Relaxed structures: NaMg2AlS4

One point defect at a time was put into NaMg2AlS4: Na vacancy; Mg-on-Na antisite; Mg-on-Al antisite. The perfect cell has 64 atoms. Its lattice was held, and the atoms relaxed.

A neutral Na vacancy in NaMg2AlS4 (I-42m), 64-atom cell, spin-polarized, relaxed in r2SCAN:
{"group": "I-42m", "cell": {"a": 11.959, "c": 20.302}, "sites": [["Al", "4d", 0, 0.5, 0.25], ["Al", "4e", 0, 0, 0.2504], ["Al", "8i", 0.2498, 0.2498, 0.0012], ["Mg", "16j", 0.0013, 0.2514, 0.3739], ["Mg", "16j", 0.0015, 0.2461, 0.1225], ["Na", "2b", 0, 0, 0.5], ["Na", "4c", 0, 0.5, 0], ["Na", "8i", 0.2492, 0.2492, 0.7496], ["S", "8i", 0.1087, 0.1087, 0.6854], ["S", "8i", 0.1094, 0.1094, 0.1873], ["S", "8i", 0.1381, 0.1381, 0.9408], ["S", "8i", 0.1425, 0.1425, 0.4355], ["S", "16j", 0.1066, 0.3881, 0.8142], ["S", "16j", 0.1398, 0.3585, 0.5642]]}

A neutral Na vacancy in NaMg2AlS4 (I-42m), 64-atom cell, spin-polarized, relaxed in PBEsol:
{"group": "I-42m", "cell": {"a": 12.032, "c": 19.863}, "sites": [["Al", "4d", 0, 0.5, 0.25], ["Al", "4e", 0, 0, 0.2505], ["Al", "8i", 0.25, 0.25, 0.001], ["Mg", "16j", 0.0015, 0.2517, 0.3735], ["Mg", "16j", 0.0017, 0.2455, 0.1218], ["Na", "2b", 0, 0, 0.5], ["Na", "4c", 0, 0.5, 0], ["Na", "8i", 0.2491, 0.2491, 0.7496], ["S", "8i", 0.1089, 0.1089, 0.685], ["S", "8i", 0.1098, 0.1098, 0.1873], ["S", "8i", 0.137, 0.137, 0.9418], ["S", "8i", 0.1423, 0.1423, 0.4348], ["S", "16j", 0.1061, 0.3874, 0.8146], ["S", "16j", 0.1394, 0.3586, 0.5645]]}

A neutral Mg-on-Na antisite in NaMg2AlS4 (I-42m), 64-atom cell, relaxed in r2SCAN:
{"group": "I-42m", "cell": {"a": 11.959, "c": 20.302}, "sites": [["Al", "4d", 0, 0.5, 0.25], ["Al", "4e", 0, 0, 0.2526], ["Al", "8i", 0.2466, 0.2466, 0.0026], ["Mg", "2a", 0, 0, 0], ["Mg", "16j", 0.0006, 0.2488, 0.1265], ["Mg", "16j", 0.0014, 0.2511, 0.3758], ["Na", "2b", 0, 0, 0.5], ["Na", "4c", 0, 0.5, 0], ["Na", "8i", 0.249, 0.249, 0.7475], ["S", "8i", 0.1085, 0.1085, 0.1879], ["S", "8i", 0.1087, 0.1087, 0.6834], ["S", "8i", 0.1311, 0.1311, 0.941], ["S", "8i", 0.1458, 0.1458, 0.4372], ["S", "16j", 0.1095, 0.3893, 0.8134], ["S", "16j", 0.1386, 0.3583, 0.0645]]}

A neutral Mg-on-Na antisite in NaMg2AlS4 (I-42m), 64-atom cell, relaxed in PBEsol:
{"group": "I-42m", "cell": {"a": 12.032, "c": 19.863}, "sites": [["Al", "4d", 0, 0.5, 0.25], ["Al", "4e", 0, 0, 0.2526], ["Al", "8i", 0.2466, 0.2466, 0.0029], ["Mg", "2a", 0, 0, 0], ["Mg", "16j", 0.0001, 0.2488, 0.1265], ["Mg", "16j", 0.0017, 0.251, 0.3758], ["Na", "2b", 0, 0, 0.5], ["Na", "4c", 0, 0.5, 0], ["Na", "8i", 0.2491, 0.2491, 0.7466], ["S", "8i", 0.1085, 0.1085, 0.1874], ["S", "8i", 0.1088, 0.1088, 0.6829], ["S", "8i", 0.1312, 0.1312, 0.941], ["S", "8i", 0.1455, 0.1455, 0.4372], ["S", "16j", 0.11, 0.389, 0.8134], ["S", "16j", 0.1383, 0.3586, 0.065]]}

A neutral Mg-on-Al antisite in NaMg2AlS4 (I-42m), 64-atom cell, spin-polarized, relaxed in r2SCAN:
{"group": "I-42m", "cell": {"a": 11.959, "c": 20.302}, "sites": [["Al", "2b", 0, 0, 0.5], ["Al", "4c", 0, 0.5, 0], ["Al", "8i", 0.2491, 0.2491, 0.7502], ["Mg", "2a", 0, 0, 0], ["Mg", "16j", 0.0001, 0.2541, 0.8723], ["Mg", "16j", 0.0011, 0.2479, 0.625], ["Na", "4d", 0, 0.5, 0.25], ["Na", "4e", 0, 0, 0.2427], ["Na", "8i", 0.2472, 0.2472, 0.9982], ["S", "8i", 0.1096, 0.1096, 0.437], ["S", "8i", 0.1113, 0.1113, 0.9266], ["S", "8i", 0.1384, 0.1384, 0.6884], ["S", "8i", 0.1438, 0.1438, 0.1852], ["S", "16j", 0.1091, 0.3904, 0.5636], ["S", "16j", 0.1374, 0.3575, 0.3126]]}

A neutral Mg-on-Al antisite in NaMg2AlS4 (I-42m), 64-atom cell, spin-polarized, relaxed in PBEsol:
{"group": "I-42m", "cell": {"a": 12.032, "c": 19.863}, "sites": [["Al", "2b", 0, 0, 0.5], ["Al", "4c", 0, 0.5, 0], ["Al", "8i", 0.2485, 0.2485, 0.7503], ["Mg", "2a", 0, 0, 0], ["Mg", "16j", 0.0001, 0.2547, 0.8722], ["Mg", "16j", 0.0014, 0.2471, 0.625], ["Na", "4d", 0, 0.5, 0.25], ["Na", "4e", 0, 0, 0.2383], ["Na", "8i", 0.2463, 0.2463, 0.9977], ["S", "8i", 0.1101, 0.1101, 0.4371], ["S", "8i", 0.1109, 0.1109, 0.9253], ["S", "8i", 0.1369, 0.1369, 0.6893], ["S", "8i", 0.1449, 0.1449, 0.1841], ["S", "16j", 0.1091, 0.3899, 0.5638], ["S", "16j", 0.1369, 0.3574, 0.3129]]}
